Relaxed structures: Y2PtSi3

In Y2PtSi3, one Y atom in 8 (next to 4 Pt and 8 Si) was replaced by La or Lu. All runs used one cell of 24 atoms, in which the atoms and the lattice relaxed.

Y2PtSi3 (Fmmm), relaxed in r2SCAN:
{"group": "Fmmm", "cell": {"a": 8.09, "b": 8.245, "c": 14.032}, "sites": [["Pt", "8i", 0, 0, 0.3331], ["Si", "8i", 0, 0, 0.166], ["Si", "16n", 0.2499, 0, 0.0831], ["Y", "8f", 0.25, 0.25, 0.25], ["Y", "8h", 0, 0.2463, 0]]}

Y2PtSi3 (Fmmm), relaxed in PBEsol:
{"group": "Fmmm", "cell": {"a": 8.066, "b": 8.079, "c": 13.993}, "sites": [["Pt", "8i", 0, 0, 0.333], ["Si", "8i", 0, 0, 0.166], ["Si", "16n", 0.2499, 0, 0.0831], ["Y", "8f", 0.25, 0.25, 0.25], ["Y", "8h", 0, 0.2459, 0]]}

Y2PtSi3 (Fmmm), relaxed in HSE06:
{"group": "Fmmm", "cell": {"a": 8.076, "b": 8.218, "c": 14.014}, "sites": [["Pt", "8i", 0, 0, 0.1669], ["Si", "8i", 0, 0, 0.334], ["Si", "16n", 0.2499, 0, 0.4169], ["Y", "8f", 0.25, 0.25, 0.25], ["Y", "8h", 0, 0.2461, 0.5]]}

La substituting for Y (next to 4 Pt and 8 Si) in Y2PtSi3 (Fmmm), 1 in 8, relaxed in r2SCAN:
{"group": "C222", "cell": {"a": 8.334, "b": 14.077, "c": 8.114}, "sites": [["La", "2a", 0, 0, 0], ["Pt", "8l", 0.2437, 0.4164, 0.252], ["Si", "8l", 0.2456, 0.4157, 0.7488], ["Si", "8l", 0.2466, 0.3327, 0.0001], ["Si", "8l", 0.25, 0.3327, 0.5003], ["Y", "2b", 0, 0.5, 0], ["Y", "2c", 0, 0.5, 0.5], ["Y", "2d", 0, 0, 0.5], ["Y", "8l", 0.0038, 0.2485, 0.7499]]}

La substituting for Y (next to 4 Pt and 8 Si) in Y2PtSi3 (Fmmm), 1 in 8, relaxed in PBEsol:
{"group": "C222", "cell": {"a": 8.163, "b": 14.034, "c": 8.089}, "sites": [["La", "2a", 0, 0, 0], ["Pt", "8l", 0.2437, 0.4166, 0.2519], ["Si", "8l", 0.2456, 0.4157, 0.749], ["Si", "8l", 0.2464, 0.3327, 0.0001], ["Si", "8l", 0.2499, 0.3327, 0.5004], ["Y", "2b", 0, 0.5, 0], ["Y", "2c", 0, 0.5, 0.5], ["Y", "2d", 0, 0, 0.5], ["Y", "8l", 0.004, 0.2482, 0.7499]]}

La substituting for Y (next to 4 Pt and 8 Si) in Y2PtSi3 (Fmmm), 1 in 8, relaxed in HSE06:
{"group": "C222", "cell": {"a": 8.304, "b": 14.055, "c": 8.102}, "sites": [["La", "2c", 0, 0.5, 0.5], ["Pt", "8l", 0.2435, 0.0837, 0.2478], ["Si", "8l", 0.2461, 0.0842, 0.751], ["Si", "8l", 0.2466, 0.1672, 0.4998], ["Si", "8l", 0.2498, 0.1673, 0.9995], ["Y", "2a", 0, 0, 0], ["Y", "2b", 0, 0.5, 0], ["Y", "2d", 0, 0, 0.5], ["Y", "8l", 0.0039, 0.2516, 0.75]]}

Lu substituting for Y (next to 4 Pt and 8 Si) in Y2PtSi3 (Fmmm), 1 in 8, relaxed in r2SCAN:
{"group": "C222", "cell": {"a": 8.211, "b": 14.024, "c": 8.077}, "sites": [["Lu", "2a", 0, 0, 0], ["Pt", "8l", 0.2469, 0.0827, 0.2488], ["Si", "8l", 0.2484, 0.0841, 0.7503], ["Si", "8l", 0.2484, 0.1669, 0.9996], ["Si", "8l", 0.2499, 0.1668, 0.4997], ["Y", "2b", 0, 0.5, 0], ["Y", "2c", 0, 0.5, 0.5], ["Y", "2d", 0, 0, 0.5], ["Y", "8l", 0.0038, 0.2507, 0.75]]}

Lu substituting for Y (next to 4 Pt and 8 Si) in Y2PtSi3 (Fmmm), 1 in 8, relaxed in PBEsol:
{"group": "C222", "cell": {"a": 8.047, "b": 13.989, "c": 8.054}, "sites": [["Lu", "2c", 0, 0.5, 0.5], ["Pt", "8l", 0.2468, 0.4174, 0.2512], ["Si", "8l", 0.2483, 0.3331, 0.5004], ["Si", "8l", 0.2483, 0.4159, 0.7498], ["Si", "8l", 0.2498, 0.3332, 0.0004], ["Y", "2a", 0, 0, 0], ["Y", "2b", 0, 0.5, 0], ["Y", "2d", 0, 0, 0.5], ["Y", "8l", 0.0042, 0.2491, 0.75]]}

Lu substituting for Y (next to 4 Pt and 8 Si) in Y2PtSi3 (Fmmm), 1 in 8, relaxed in HSE06:
{"group": "C222", "cell": {"a": 8.191, "b": 14.01, "c": 8.066}, "sites": [["Lu", "2a", 0, 0, 0], ["Pt", "8l", 0.2474, 0.0828, 0.2489], ["Si", "8l", 0.2489, 0.1669, 0.9997], ["Si", "8l", 0.2491, 0.0841, 0.7501], ["Si", "8l", 0.2499, 0.1668, 0.4996], ["Y", "2b", 0, 0.5, 0], ["Y", "2c", 0, 0.5, 0.5], ["Y", "2d", 0, 0, 0.5], ["Y", "8l", 0.0038, 0.2506, 0.75]]}
